Relaxed structures: In2GaAl3As6

In In2GaAl3As6, one In atom in 6 was replaced by Ge or Cd. All runs used one cell of 36 atoms, in which the atoms and the lattice relaxed.

In2GaAl3As6 (C2/m), relaxed in LDA:
{"group": "C2/m", "cell": {"a": 14.191, "b": 3.76, "c": 9.092, "beta": 106.3}, "sites": [["Al", "2b", 0, 0.5, 0], ["Al", "4i", 0.1638, 0, 0.3352], ["As", "4i", 0.0319, 0.5, 0.3088], ["As", "4i", 0.1296, 0, 0.0403], ["As", "4i", 0.2032, 0, 0.6285], ["Ga", "2c", 0, 0, 0.5], ["In", "4i", 0.1662, 0.5, 0.8307]]}

In2GaAl3As6 (C2/m), relaxed in r2SCAN:
{"group": "C2/m", "cell": {"a": 14.256, "b": 3.824, "c": 9.186, "beta": 105.76}, "sites": [["Al", "2b", 0, 0.5, 0], ["Al", "4i", 0.1642, 0, 0.3365], ["As", "4i", 0.0325, 0.5, 0.3088], ["As", "4i", 0.1291, 0, 0.0407], ["As", "4i", 0.203, 0, 0.6293], ["Ga", "2c", 0, 0, 0.5], ["In", "4i", 0.1662, 0.5, 0.8308]]}

Ge substituting for In in In2GaAl3As6 (C2/m), 1 in 6, relaxed in LDA:
36
Lattice="2.3813 0 -8.7174 -7.1296 -5.6081 0.1377 -7.1296 5.6081 0.1377" pbc="T T T"
Al -4.744 0.002 -8.578
Al -4.744 3.736 -8.578
As -2.95 -1.889 -8.318
As -2.977 1.869 -8.264
As -10.08 0.019 -8.18
In -0.409 -1.877 -7.207
In -0.404 1.869 -7.184
In -7.539 0.007 -7.069
As -5.043 -3.739 -5.934
As -5.071 -0.011 -5.898
As -5.071 3.75 -5.898
Al -3.223 -1.872 -5.719
Al -3.235 1.869 -5.704
Al -10.353 0.003 -5.582
As -1.453 -0.004 -5.416
As -8.583 -1.866 -5.278
As -8.584 1.869 -5.26
Ga -5.882 -1.875 -4.184
Ga -5.926 1.869 -4.224
Ga -13.011 0.006 -4.046
As -3.392 -1.904 -3.114
As -3.335 1.869 -3.145
As -10.522 0.034 -2.976
Al -1.518 -0.002 -2.876
Al -8.648 -1.868 -2.738
Al -8.679 1.869 -2.724
As -6.767 -3.739 -2.542
As -6.864 0.022 -2.545
As -6.864 3.717 -2.545
Ge -4.362 -3.739 -1.417
In -4.352 -0.007 -1.387
In -11.481 -1.862 -1.249
As -1.708 0.017 -0.319
As -8.837 -1.886 -0.181
As -8.897 1.869 -0.174
Al -7.104 -3.739 0.137

Cd substituting for In in In2GaAl3As6 (C2/m), 1 in 6, relaxed in LDA:
36
Lattice="2.3744 0 -8.7718 -7.0877 -5.6279 0.1455 -7.0877 5.6279 0.1455" pbc="T T T"
Al -4.708 0.012 -8.617
Al -4.708 3.74 -8.617
As -2.971 -1.866 -8.302
As -2.948 1.876 -8.306
As -10.059 -0.01 -8.157
In -7.443 -3.752 -7.11
In -7.48 0.007 -7.103
In -7.48 3.745 -7.103
As -4.975 -3.752 -5.94
As -5.016 0.009 -5.909
As -5.016 3.743 -5.909
Al -3.184 -1.857 -5.734
Al -3.187 1.876 -5.737
Al -10.272 -0.019 -5.588
As -1.376 0.014 -5.468
As -8.464 -1.89 -5.323
As -8.49 1.876 -5.289
Ga -5.878 -1.884 -4.221
Ga -5.923 1.876 -4.226
Ga -12.965 0.008 -4.075
As -3.341 -1.868 -3.175
As -3.356 1.876 -3.177
As -10.429 -0.008 -3.03
Al -1.53 0.013 -2.913
Al -8.618 -1.889 -2.768
Al -8.667 1.876 -2.723
As -6.794 -3.752 -2.563
As -6.829 0.007 -2.543
As -6.829 3.745 -2.543
Cd -4.327 -3.752 -1.379
In -4.33 -0.019 -1.385
In -11.418 -1.857 -1.239
As -1.718 0.003 -0.332
As -8.805 -1.879 -0.186
As -8.832 1.876 -0.157
Al -7.037 -3.752 0.097

Cd substituting for In in In2GaAl3As6 (C2/m), 1 in 6, relaxed in r2SCAN:
36
Lattice="2.3404 0 -8.8778 -7.1432 -5.7121 0.1047 -7.1432 5.7121 0.1047" pbc="T T T"
Al -4.796 0.014 -8.766
Al -4.796 3.794 -8.766
As -3.073 -1.895 -8.415
As -3.015 1.904 -8.44
As -10.216 -0.009 -8.31
In -0.444 -1.912 -7.349
In -7.535 -3.808 -7.249
In -7.587 0.008 -7.244
As -5.076 -3.808 -6.021
As -5.102 0.017 -6.026
As -5.102 3.791 -6.026
Al -3.243 -1.882 -5.825
Al -3.241 1.904 -5.833
Al -10.386 -0.022 -5.721
As -1.435 0.012 -5.557
As -8.578 -1.916 -5.452
As -8.613 1.904 -5.414
Ga -5.908 -1.916 -4.295
Ga -5.974 1.904 -4.312
Ga -13.052 0.012 -4.19
As -3.385 -1.886 -3.237
As -3.404 1.904 -3.238
As -10.528 -0.018 -3.132
Al -1.557 0.015 -2.985
Al -8.7 -1.919 -2.88
Al -8.758 1.904 -2.827
As -6.889 -3.808 -2.635
As -6.896 0.004 -2.626
As -6.896 3.804 -2.626
In -4.37 -0.019 -1.42
In -11.514 -1.885 -1.315
Cd -11.505 1.904 -1.318
As -1.731 -0.005 -0.354
As -8.874 -1.899 -0.249
As -8.87 1.904 -0.22
Al -7.095 -3.808 0.012
